Computed properties of LaSc2In2N5 (Imm2)

LaSc2In2N5 was derived from YSc2In2N5 (Imm2; itself made from ScN by substitution) by replacing Y by La.

Method
We optimised the atoms and lattice with plane-wave r2SCAN in our DFT code, keeping the symmetry. We then ran the hybrid HSE06 (our DFT code) and the hybrid HISS+SOC (our DFT code) on the result. For comparison we relaxed it with PBEsol (our DFT code).

Computing times, on virtual CPUs of a shared AMD EPYC server
Method | k-points | One run
r2SCAN (our DFT code) | 8×8×8 | 2.2 min on 1 CPU
PBEsol (our DFT code) | 8×8×8 | 76 s on 1 CPU
mBEEF (VASP) | 8×8×8 | not given
HSE06 (our DFT code) | 4×4×4 | 1.8 min on 1 CPU
HISS+SOC (our DFT code) | 4×4×4 | 4 min on 4 CPUs
One run is the wall time to compute the 10-atom cell from scratch, at fixed geometry with those k-points, plus any analysis of its bands, orbitals and charges, which differs between methods.

HISS is a doubly range-separated hybrid on PBE, with exact exchange only at middle range.

Structure
The crystal is orthorhombic (Imm2). Its primitive cell in extended XYZ format, in Å:
10
Lattice="-3.3394 0 0 0 4.7293 0 1.6697 -2.3646 -8.4421" pbc="T T T"
N 0 2.365 -3.378
N -1.67 0 -4.819
N 0 2.365 -6.998
N 0 2.365 -0.26
N -1.67 0 -1.627
Sc 0 0 -0.144
Sc -1.67 2.365 -1.686
La 0 0 -6.684
In 0 0 -3.255
In -1.67 2.365 -4.917

La has 6 N at 2.39 to 2.62 Å; Sc has 6 N at 2.20 to 2.38 Å; In has 6 N at 2.27 to 2.67 Å.

Stability
At 0 K, PBEsol finds it unstable, with imaginary vibration at the zone centre (down to 200i cm⁻¹).

Properties
Property | Method and value
Band gap (eV) | r2SCAN gives 1.12, HSE06 gives 1.77, PBEsol gives 0.72, HISS+SOC gives 2.29
Formation energy (eV/atom) | r2SCAN gives −1.052, PBEsol gives −0.945
Volume per atom (Å³) | r2SCAN gives 13.33, PBEsol gives 13.09
Harmonic-mean electron mass (m_e) | r2SCAN gives 0.782
Highest TO phonon at Γ (cm⁻¹) | PBEsol gives 580

In r2SCAN the valence edge is mainly N p; the conduction edge is mainly Sc d and La d.